Crystal record: Sc3Sb2Te (P-3m1)

Sc3Sb2Te was built from Y3Sb2Te (P-3m1) by replacing Y by Sc.

Method
Structure relaxed by r2SCAN in a DFT program. Relaxed separately: the hybrid HSE06.

Computing times, on virtual CPUs of a shared AMD EPYC server
Method | k-points | One run
r2SCAN | 11×11×4 | 40 s on 1 CPU
r2SCAN+SOC | 11×11×4 | 68 s on 2 CPUs
HSE12 | 9×9×3 | 42 s on 4 CPUs
HSE06 | 9×9×3 | 37 s on 4 CPUs
One run is the wall time to compute the 6-atom cell from scratch, at fixed geometry with those k-points, plus any analysis of its bands, orbitals and charges, which differs between methods.

The plasma energy is the unscreened one, from the bands' slopes on the Fermi surface, which was sampled on a fine grid of its own, and not on the k-mesh. It is not the plasmon's energy, which is shifted by transitions between bands. Among metals that have been measured, Drude fits to optical data mostly come within 10% of such values for simple and noble metals. They are up to about 40% lower for transition metals and their compounds, and lower still for strongly correlated ones. The mean over directions is a root mean square. The resistivity is only the part that phonons cause in a perfect, ordered crystal, by the Boltzmann equation with harmonic phonons and no thermal expansion. In tests, half of 74 compounds measured 1.1 to 2 times r2SCAN's value, or 1.2 to 2.1 times PBEsol's, in part from their defects. A quarter measured more, carbides often several times as much, and a few about a third less than was computed. The mean over directions is the inverse of the mean conductivity, and is near a polycrystal's value. HSE06 tends to make a metal's bands too wide and its moments too large, so a GGA is often nearer to measurement.

Structure
The crystal is trigonal, P-3m1 (No. 164), with a = 4.163 Å, c = 10.203 Å. Its sites are Sc 1a (0, 0, 0), 2d (1/3, 2/3, 0.3221); Sb 2d (2/3, 1/3, 0.1653); Te 1b (0, 0, 1/2).

Properties
Property | r2SCAN | HSE06
Formation energy (eV/atom) | −1.224 | −1.212
Volume per atom (Å³) | 25.53 | 25.23
Resistivity from phonons at 300 K (mean over directions), in μΩ cm | 23.8 | n/a
Drude plasma energy (mean over directions), in eV | 3.40 | n/a

It has no band gap in r2SCAN, and the states at the Fermi level are mainly Sc d. It has none in HSE12 or HSE06 either.

Stability
At 0 K, r2SCAN finds no imaginary vibration in a supercell of 192 atoms.